Computed properties of RuIrNi4Si6 (Pmm2)

RuIrNi4Si6 was modelled from CoPtNi4Si6 (Pmm2; itself made from NiSi by substitution) by replacing Co by Ru, then replacing Pt by Ir.

Method
The geometry is from r2SCAN (500 eV cutoff) under symmetry constraints. Values from the hybrid HSE06 follow a separate relaxation.

Computing times, on virtual CPUs of a shared AMD EPYC server
Method | k-points | One run
r2SCAN | 9×10×2 | 2 min on 1 CPU
HSE06 | 9×10×2 | 1.8 min on 4 CPUs
HISS+SOC | 9×10×2 | 4 min on 16 CPUs
One run is the wall time to compute the 12-atom cell from scratch, at fixed geometry with those k-points, plus any analysis of its bands, orbitals and charges, which differs between methods.

The properties listed below are for a state with no moment on Ni. HSE06 tends to make a metal's bands too wide and its moments too large, so a GGA is often nearer to measurement. The density of states is a broadened average over interpolated bands, and can be 20% or more from the value at the Fermi level itself.

Properties
Formation energy (eV/atom): r2SCAN gives −0.466, HSE06 gives −0.567
Volume per atom (Å³): r2SCAN gives 12.02, HSE06 gives 11.94
Bulk modulus (GPa): r2SCAN gives 208
Density of states within 0.4 eV of E_F (states/eV per atom): r2SCAN gives 0.27, HSE06 gives 0.18

It has no band gap in r2SCAN, and the states at the Fermi level are mainly Ni d, Si p and Ru d. It has none in HSE06 or HISS+SOC either.

Stability
At 0 K, PBEsol in a DFT program finds no imaginary vibration at the zone centre, though the machine-learned potential SevenNet-l3i5 finds it unstable, with imaginary vibration in a supercell of 48 atoms (down to 72i cm⁻¹).

Structure
The crystal is orthorhombic (Pmm2). Its primitive cell in JSON:
{"lattice_angstrom": [[3.3779, 0.0, 0.0], [0.0, 2.9298, 0.0], [0.0, 0.0, 14.5728]], "species": ["Si", "Si", "Si", "Si", "Si", "Si", "Ru", "Ni", "Ni", "Ni", "Ni", "Ir"], "fractional": [[0.0, 0.0, 0.0581], [0.5, 0.5, 0.2761], [0.0, 0.0, 0.3787], [0.5, 0.5, 0.6123], [0.0, 0.0, 0.7166], [0.5, 0.5, 0.9562], [0.0, 0.0, 0.5494], [0.0, 0.0, 0.2167], [0.5, 0.5, 0.1175], [0.5, 0.5, 0.4315], [0.0, 0.0, 0.9024], [0.5, 0.5, 0.7845]]}